Relaxed structures: TiRu4Ge3

In TiRu4Ge3, every Ti atom was replaced by Nb or Hf. Each began in the structure of TiRu4Ge3, and the atoms and the lattice relaxed within its symmetry.

NbRu4Ge3 (Pmmm), relaxed in PBEsol (Quantum ESPRESSO):
{"group": "Pmmm", "cell": {"a": 3.073, "b": 4.259, "c": 8.557}, "sites": [["Ge", "1c", 0, 0, 0.5], ["Ge", "2r", 0, 0.5, 0.2498], ["Nb", "1a", 0, 0, 0], ["Ru", "1f", 0.5, 0.5, 0], ["Ru", "1h", 0.5, 0.5, 0.5], ["Ru", "2s", 0.5, 0, 0.255]]}

HfRu4Ge3 (Pmmm), relaxed in PBEsol (Quantum ESPRESSO):
{"group": "Pmmm", "cell": {"a": 3.104, "b": 4.295, "c": 8.514}, "sites": [["Ge", "1c", 0, 0, 0.5], ["Ge", "2r", 0, 0.5, 0.2502], ["Hf", "1a", 0, 0, 0], ["Ru", "1f", 0.5, 0.5, 0], ["Ru", "1h", 0.5, 0.5, 0.5], ["Ru", "2s", 0.5, 0, 0.2595]]}
